Relaxed structures: HfTi3AlN3

A uniaxial stress strained HfTi3AlN3 along [11-20]. Positive strain is tensile. The atoms and the rest of the lattice relaxed, so that the only stress is the imposed one.

HfTi3AlN3 (P-6m2), -2% uniaxial strain along [11-20], relaxed in PBEsol (VASP):
{"group": "Amm2", "cell": {"a": 23.665, "b": 2.969, "c": 5.266}, "sites": [["Al", "2a", 0, 0, 0.6741], ["Al", "2b", 0.5, 0, 0.3255], ["Hf", "4c", 0.3023, 0, 0.3322], ["N", "4c", 0.1409, 0, 0.336], ["N", "4c", 0.2444, 0, 0.0009], ["N", "4c", 0.3585, 0, 0.6634], ["Ti", "4c", 0.0941, 0, 0.0035], ["Ti", "4c", 0.1913, 0, 0.6679], ["Ti", "4c", 0.4064, 0, 0.9963]]}

HfTi3AlN3 (P-6m2), -1% uniaxial strain along [11-20], relaxed in PBEsol (VASP):
{"group": "Amm2", "cell": {"a": 23.601, "b": 2.999, "c": 5.256}, "sites": [["Al", "2a", 0, 0, 0.6703], ["Al", "2b", 0.5, 0, 0.3295], ["Hf", "4c", 0.3022, 0, 0.3328], ["N", "4c", 0.1409, 0, 0.3346], ["N", "4c", 0.2445, 0, 0.0005], ["N", "4c", 0.3584, 0, 0.6651], ["Ti", "4c", 0.0942, 0, 0.0017], ["Ti", "4c", 0.1913, 0, 0.6672], ["Ti", "4c", 0.4063, 0, 0.9983]]}

HfTi3AlN3 (P-6m2), +1% uniaxial strain along [11-20], relaxed in PBEsol (VASP):
{"group": "Amm2", "cell": {"a": 23.476, "b": 3.059, "c": 5.238}, "sites": [["Al", "2a", 0, 0, 0.3367], ["Al", "2b", 0.5, 0, 0.6631], ["Hf", "4c", 0.3022, 0, 0.6662], ["N", "4c", 0.141, 0, 0.6678], ["N", "4c", 0.2447, 0, 0.0005], ["N", "4c", 0.3581, 0, 0.3319], ["Ti", "4c", 0.0945, 0, 0.0015], ["Ti", "4c", 0.1913, 0, 0.3338], ["Ti", "4c", 0.4063, 0, 0.9985]]}

HfTi3AlN3 (P-6m2), +2% uniaxial strain along [11-20], relaxed in PBEsol (VASP):
{"group": "Amm2", "cell": {"a": 23.413, "b": 3.09, "c": 5.229}, "sites": [["Al", "2a", 0, 0, 0.34], ["Al", "2b", 0.5, 0, 0.6596], ["Hf", "4c", 0.3022, 0, 0.6658], ["N", "4c", 0.141, 0, 0.6689], ["N", "4c", 0.2449, 0, 0.001], ["N", "4c", 0.358, 0, 0.3305], ["Ti", "4c", 0.0946, 0, 0.0028], ["Ti", "4c", 0.1913, 0, 0.3342], ["Ti", "4c", 0.4062, 0, 0.9971]]}

HfTi3AlN3 (P-6m2), +2% uniaxial strain along [11-20], other dimensions held, relaxed in PBEsol (VASP):
{"group": "Amm2", "cell": {"a": 23.538, "b": 3.09, "c": 5.247}, "sites": [["Al", "2a", 0, 0, 0.3388], ["Al", "2b", 0.5, 0, 0.6609], ["Hf", "4c", 0.3021, 0, 0.6659], ["N", "4c", 0.1413, 0, 0.6685], ["N", "4c", 0.245, 0, 0.0008], ["N", "4c", 0.3578, 0, 0.331], ["Ti", "4c", 0.095, 0, 0.0023], ["Ti", "4c", 0.1915, 0, 0.334], ["Ti", "4c", 0.4059, 0, 0.9976]]}
